Relaxed structures: BaTeI

One point defect at a time was put into BaTeI: I-on-Te antisite; I vacancy; Ba vacancy. The perfect cell has 30 atoms. Its lattice was held, and the atoms relaxed.

A neutral I-on-Te antisite in BaTeI (C2/m), 30-atom cell, relaxed in r2SCAN:
30
Lattice="7.3659 -3.3587 8.1532 7.3659 -3.3587 -8.1532 9.821 6.7168 0" pbc="T T T"
Ba 9.809 -0.045 -5.901
Ba 14.744 0.102 -5.938
I 9.827 -3.355 -4.692
I 14.696 3.388 -4.665
I 7.376 0.028 -3.352
I 12.297 0.028 -3.401
I 17.166 -0.002 -3.406
Ba 12.317 -3.38 -2.242
Ba 12.208 3.429 -2.198
Ba 17.187 3.355 -2.198
Te 15.003 -5.214 0
Te 14.714 -2.167 0
Te 4.874 -1.954 0
Te 9.856 -1.997 0
Te 19.589 -1.934 0
I 9.808 1.733 0
Te 19.701 1.918 0
Te 4.97 1.999 0
Te 14.651 1.963 0
Te 9.694 5.265 0
Ba 12.317 -3.38 2.242
Ba 12.208 3.429 2.198
Ba 17.187 3.355 2.198
I 7.376 0.028 3.352
I 12.297 0.028 3.401
I 17.166 -0.002 3.406
I 9.827 -3.355 4.692
I 14.696 3.388 4.665
Ba 9.809 -0.045 5.901
Ba 14.744 0.102 5.938

A neutral I-on-Te antisite in BaTeI (C2/m), 30-atom cell, relaxed in PBEsol:
30
Lattice="7.2278 -3.25 8.0037 7.2278 -3.25 -8.0037 9.6355 6.4966 0" pbc="T T T"
Ba 9.565 -0.014 -5.832
Ba 14.473 0.077 -5.847
I 9.657 -3.246 -4.62
I 14.424 3.278 -4.609
I 12.041 0.028 -3.399
I 16.868 -0.018 -3.39
I 7.236 0.014 -3.272
Ba 12.122 -3.226 -2.181
Ba 16.855 3.196 -2.17
Ba 12.031 3.276 -2.13
Te 14.448 -4.974 0
Te 4.834 -1.948 0
Te 9.664 -1.904 0
Te 19.227 -1.831 0
Te 14.46 -1.636 0
I 9.618 1.619 0
Te 14.438 1.579 0
Te 19.336 1.79 0
Te 4.825 1.864 0
Te 9.605 5.156 0
Ba 12.031 3.276 2.13
Ba 12.122 -3.226 2.181
Ba 16.855 3.196 2.17
I 7.236 0.014 3.272
I 12.041 0.028 3.399
I 16.868 -0.018 3.39
I 9.657 -3.246 4.62
I 14.424 3.278 4.609
Ba 9.565 -0.014 5.832
Ba 14.473 0.077 5.847

A neutral I vacancy in BaTeI (C2/m), 30-atom cell, relaxed in r2SCAN:
{"group": "C2", "cell": {"a": 16.191, "b": 16.306, "c": 11.898, "beta": 121.12}, "sites": [["Ba", "2b", 0, 0.036, 0.5], ["Ba", "2b", 0, 0.7651, 0.5], ["Ba", "4c", 0.1027, 0.5364, 0.9021], ["Ba", "4c", 0.104, 0.2725, 0.8934], ["Ba", "4c", 0.2014, 0.7651, 0.3019], ["Ba", "4c", 0.2153, 0.0288, 0.3222], ["I", "2a", 0, 0.6906, 0], ["I", "4c", 0.0944, 0.6117, 0.3926], ["I", "4c", 0.0997, 0.1864, 0.387], ["I", "4c", 0.1983, 0.111, 0.798], ["I", "4c", 0.2109, 0.6878, 0.8045], ["Te", "4c", 0.0162, 0.9016, 0.2716], ["Te", "4c", 0.0846, 0.3984, 0.1268], ["Te", "4c", 0.1043, 0.3994, 0.6574], ["Te", "4c", 0.1838, 0.8978, 0.5309], ["Te", "4c", 0.2147, 0.903, 0.0778]]}

A neutral I vacancy in BaTeI (C2/m), 30-atom cell, relaxed in PBEsol:
{"group": "C2", "cell": {"a": 15.85, "b": 16.007, "c": 11.621, "beta": 121.8}, "sites": [["Ba", "2b", 0, 0.0345, 0.5], ["Ba", "2b", 0, 0.7653, 0.5], ["Ba", "4c", 0.1024, 0.5359, 0.9033], ["Ba", "4c", 0.1038, 0.2729, 0.8966], ["Ba", "4c", 0.2009, 0.7651, 0.3027], ["Ba", "4c", 0.2098, 0.029, 0.3169], ["I", "2a", 0, 0.6913, 0], ["I", "4c", 0.0956, 0.6103, 0.3947], ["I", "4c", 0.099, 0.1876, 0.3879], ["I", "4c", 0.1978, 0.1119, 0.7985], ["I", "4c", 0.21, 0.6874, 0.8029], ["Te", "4c", 0.0121, 0.9007, 0.2666], ["Te", "4c", 0.0891, 0.3988, 0.1343], ["Te", "4c", 0.1064, 0.4003, 0.6603], ["Te", "4c", 0.1893, 0.898, 0.5382], ["Te", "4c", 0.2094, 0.9024, 0.0694]]}

A neutral Ba vacancy in BaTeI (C2/m), 30-atom cell, relaxed in r2SCAN:
29
Lattice="7.3659 -3.3587 8.1532 7.3659 -3.3587 -8.1532 9.821 6.7168 0" pbc="T T T"
Ba 9.815 -0.085 -5.883
Ba 14.683 -0.012 -5.927
I 14.43 3.343 -4.934
I 9.907 -3.41 -4.83
I 17.078 -0.121 -3.432
I 12.27 0.004 -3.334
I 7.568 -0.017 -3.248
Ba 12.146 -3.337 -2.198
Ba 12.241 3.351 -2.243
Te 16.211 2.943 -1.607
Te 18.506 2.056 -0.306
Te 14.601 -4.783 0.013
Te 19.6 -2.032 0.016
Te 4.901 1.886 0.003
Te 9.882 1.931 0.027
Te 9.845 4.719 0.022
Te 4.951 -2.179 0.144
Te 14.69 -2.006 0.054
Te 9.943 -2.283 0.335
Ba 12.14 3.377 2.383
Ba 12.519 -3.417 2.542
Ba 7.335 -3.266 2.547
I 12.274 -0.017 3.413
I 17.137 0.039 3.411
I 7.289 0.023 3.51
I 9.875 -3.366 4.911
I 14.598 3.334 4.921
Ba 14.719 -0.088 5.972
Ba 9.789 -0.01 5.982

A neutral Ba vacancy in BaTeI (C2/m), 30-atom cell, relaxed in PBEsol:
29
Lattice="7.2278 -3.25 8.0037 7.2278 -3.25 -8.0037 9.6355 6.4966 0" pbc="T T T"
Ba 9.648 -0.106 -5.818
Ba 14.41 -0.073 -5.82
I 9.725 -3.319 -4.751
I 14.214 3.174 -4.76
I 12.023 -0.021 -3.283
I 16.77 -0.043 -3.309
I 7.455 -0.063 -3.213
Ba 11.994 3.219 -2.174
Ba 11.858 -3.244 -2.102
Te 15.866 2.966 -1.627
Te 18.247 2.133 -0.372
Te 14.301 -4.734 0.004
Te 19.262 -1.98 0.022
Te 4.84 1.687 -0.028
Te 9.676 1.767 0.02
Te 9.658 4.572 0.038
Te 14.401 -1.963 0.055
Te 4.837 -1.882 0.122
Te 9.772 -1.975 0.403
Ba 11.904 3.239 2.322
Ba 7.175 -3.157 2.449
Ba 12.278 -3.335 2.49
I 16.841 0.014 3.319
I 12.02 -0.037 3.358
I 7.125 0.016 3.523
I 9.662 -3.276 4.79
I 14.317 3.202 4.811
Ba 14.452 -0.112 5.859
Ba 9.613 -0.025 5.898
